Crystal record: RuCo3Cu2 (Pmmm)

This crystal was derived from RuCo3Ni2 (Pmmm; itself made from Ni by substitution) by replacing Ni by Cu.

Method
Quantum ESPRESSO relaxed the cell in PBEsol, with GBRV 1.5 ultrasoft PBEsol pseudopotentials, cutoffs of 50 Ry for the orbitals and 400 Ry for the density, and Gaussian smearing of 0.1 eV. That geometry also served for MS2 (VASP) and LDA (GPAW). A copy was also relaxed with the machine-learned potential MACE-MPA-0.

Computing times, on virtual CPUs of a shared Intel Xeon server
Method | k-points | One run
PBEsol (Quantum ESPRESSO) | 14×10×5 | 2.8 min on 16 CPUs
LDA (GPAW) | 14×10×5 | not given
MS2 (VASP) | 14×10×5 | not given
MACE-MPA-0 | n/a | under 1 s on 1 CPU
One run is the wall time to compute the 6-atom cell from scratch, at fixed geometry with those k-points, plus any analysis of its bands, orbitals and charges, which differs between methods.

The density of states is a broadened average over interpolated bands, and can be 20% or more from the value at the Fermi level itself. The spins were started parallel, and another order may lie lower.

Structure
The crystal is orthorhombic, Pmmm (No. 47), with a = 2.464 Å, b = 3.589 Å, c = 7.672 Å. Its sites are Co 1a (0, 0, 0), 2t (1/2, 1/2, 0.154); Cu 2q (0, 0, 0.320); Ru 1h (1/2, 1/2, 1/2).

Properties
Property | Method and value
Formation energy (eV/atom) | PBEsol gives 0.227, MACE-MPA-0 gives 0.213
Spin moment per atom (μB) | PBEsol gives 0.91, MS2 gives 0.98, LDA gives 0.84
Volume per atom (Å³) | PBEsol gives 11.31, MACE-MPA-0 gives 11.86
Bulk modulus (GPa) | MACE-MPA-0 gives 196
Density of states at E_F (states/eV per atom) | PBEsol gives 1.05, MS2 gives 0.81, LDA gives 1.15

It has no band gap in PBEsol, and the states at the Fermi level are mainly Co d and Ru d.

Stability
At 0 K, MACE-MPA-0 finds no imaginary vibration in a supercell of 48 atoms. In PBEsol it is unstable against its elements.